Relaxed structures: CdTe

One point defect at a time was put into CdTe: Te-on-Cd antisite; Cu interstitial. The perfect cell has 36 atoms. Its lattice was held, and the atoms relaxed.

A neutral Te-on-Cd antisite in CdTe (P63mc), 36-atom cell, relaxed in PBEsol (GPAW):
{"group": "R3m", "cell": {"a": 13.707, "c": 22.481}, "sites": [["Cd", "3a", 0, 0, 0.276], ["Cd", "3a", 0, 0, 0.6073], ["Cd", "9b", 0.1051, 0.2102, 0.7738], ["Cd", "9b", 0.107, 0.5535, 0.7829], ["Cd", "9b", 0.1101, 0.5551, 0.1099], ["Cd", "18c", 0.0047, 0.3362, 0.2738], ["Te", "3a", 0, 0, 0.1522], ["Te", "3a", 0, 0, 0.4829], ["Te", "3a", 0, 0, 0.823], ["Te", "3a", 0, 0, 0.9836], ["Te", "9b", 0.0891, 0.5446, 0.6581], ["Te", "9b", 0.1107, 0.2214, 0.6497], ["Te", "9b", 0.111, 0.5555, 0.9849], ["Te", "18c", 0.0006, 0.3289, 0.8174]]}

A neutral Cu interstitial in CdTe (P63mc), 36-atom cell, relaxed in r2SCAN (VASP):
{"group": "R3m", "cell": {"a": 13.907, "c": 22.807}, "sites": [["Cd", "9b", 0.1056, 0.5528, 0.4985], ["Cd", "9b", 0.1097, 0.2193, 0.5011], ["Cd", "9b", 0.1109, 0.2218, 0.169], ["Cd", "9b", 0.2207, 0.1104, 0.0037], ["Cd", "9b", 0.2217, 0.4435, 0.3351], ["Cd", "9b", 0.2219, 0.4438, 0.0028], ["Cu", "3a", 0, 0, 0.867], ["Te", "9b", 0.1111, 0.2221, 0.3768], ["Te", "9b", 0.1111, 0.2222, 0.7087], ["Te", "9b", 0.1111, 0.2222, 0.0446], ["Te", "9b", 0.2194, 0.1097, 0.8784], ["Te", "9b", 0.222, 0.444, 0.2104], ["Te", "9b", 0.2221, 0.111, 0.2112]]}

A neutral Cu interstitial in CdTe (P63mc), 36-atom cell, relaxed in PBEsol (GPAW):
{"group": "R3m", "cell": {"a": 13.707, "c": 22.481}, "sites": [["Cd", "9b", 0.1065, 0.5532, 0.4992], ["Cd", "9b", 0.1092, 0.2184, 0.5009], ["Cd", "9b", 0.1108, 0.2215, 0.1689], ["Cd", "9b", 0.221, 0.1105, 0.0038], ["Cd", "9b", 0.2219, 0.4438, 0.0027], ["Cd", "9b", 0.2219, 0.4438, 0.3353], ["Cu", "3a", 0, 0, 0.8639], ["Te", "9b", 0.1109, 0.2219, 0.709], ["Te", "9b", 0.111, 0.2221, 0.3766], ["Te", "9b", 0.1111, 0.5556, 0.7111], ["Te", "9b", 0.221, 0.1105, 0.8786], ["Te", "9b", 0.2218, 0.4436, 0.2105], ["Te", "9b", 0.2222, 0.4444, 0.8778]]}
